Relaxed structures: SnClI

In SnClI, every Sn atom was replaced by Ge or Pb. Each began in the structure of SnClI, and the atoms and the lattice relaxed within its symmetry.

SnClI (Pnma), relaxed in optB88-vdW (SIESTA):
{"group": "Pnma", "cell": {"a": 8.288, "b": 4.495, "c": 9.713}, "sites": [["Cl", "4c", 0.1427, 0.25, 0.5585], ["I", "4c", 0.025, 0.25, 0.1664], ["Sn", "4c", 0.1838, 0.75, 0.363]]}

GeClI (Pnma), relaxed in r2SCAN+rVV10 (VASP):
{"group": "Pnma", "cell": {"a": 8.563, "b": 4.09, "c": 10.333}, "sites": [["Cl", "4c", 0.1494, 0.25, 0.5514], ["Ge", "4c", 0.0918, 0.75, 0.3442], ["I", "4c", 0.0121, 0.75, 0.827]]}

GeClI (Pnma), relaxed in rev-vdW-DF2 (VASP):
{"group": "Pnma", "cell": {"a": 8.532, "b": 4.1, "c": 10.278}, "sites": [["Cl", "4c", 0.1512, 0.25, 0.5487], ["Ge", "4c", 0.0984, 0.75, 0.3469], ["I", "4c", 0.0112, 0.75, 0.8274]]}

GeClI (Pnma), relaxed in optB88-vdW (SIESTA):
{"group": "Pnma", "cell": {"a": 8.411, "b": 4.125, "c": 10.127}, "sites": [["Cl", "4c", 0.1528, 0.25, 0.5487], ["Ge", "4c", 0.1142, 0.75, 0.3495], ["I", "4c", 0.0063, 0.75, 0.8304]]}

PbClI (Pnma), relaxed in rev-vdW-DF2 (VASP) (doubtful: two programs disagree under rev-vdW-DF2):
{"group": "Pnma", "cell": {"a": 8.166, "b": 4.611, "c": 9.607}, "sites": [["Cl", "4c", 0.1405, 0.25, 0.5613], ["I", "4c", 0.0315, 0.25, 0.1691], ["Pb", "4c", 0.214, 0.75, 0.3789]]}

PbClI (Pnma), relaxed in optB88-vdW (SIESTA):
{"group": "Pnma", "cell": {"a": 8.164, "b": 4.684, "c": 9.541}, "sites": [["Cl", "4c", 0.1409, 0.25, 0.5641], ["I", "4c", 0.0316, 0.25, 0.1696], ["Pb", "4c", 0.2196, 0.75, 0.3822]]}

GeClI (Pnma), held on the lattice of SnClI, relaxed in r2SCAN+rVV10 (VASP):
{"group": "Pnma", "cell": {"a": 8.526, "b": 4.386, "c": 10.145}, "sites": [["Cl", "4c", 0.1473, 0.25, 0.551], ["Ge", "4c", 0.0934, 0.75, 0.3442], ["I", "4c", 0.0022, 0.75, 0.8234]]}

GeClI (Pnma), held on the lattice of SnClI, relaxed in rev-vdW-DF2 (VASP):
{"group": "Pnma", "cell": {"a": 8.439, "b": 4.386, "c": 10.08}, "sites": [["Cl", "4c", 0.1499, 0.25, 0.5486], ["Ge", "4c", 0.1005, 0.75, 0.3467], ["I", "4c", 0.0007, 0.75, 0.8244]]}

GeClI (Pnma), held on the lattice of SnClI, relaxed in optB88-vdW (SIESTA):
{"group": "Pnma", "cell": {"a": 8.284, "b": 4.496, "c": 9.708}, "sites": [["Cl", "4c", 0.15, 0.25, 0.5491], ["Ge", "4c", 0.1191, 0.75, 0.3481], ["I", "4c", 0.0093, 0.25, 0.17]]}
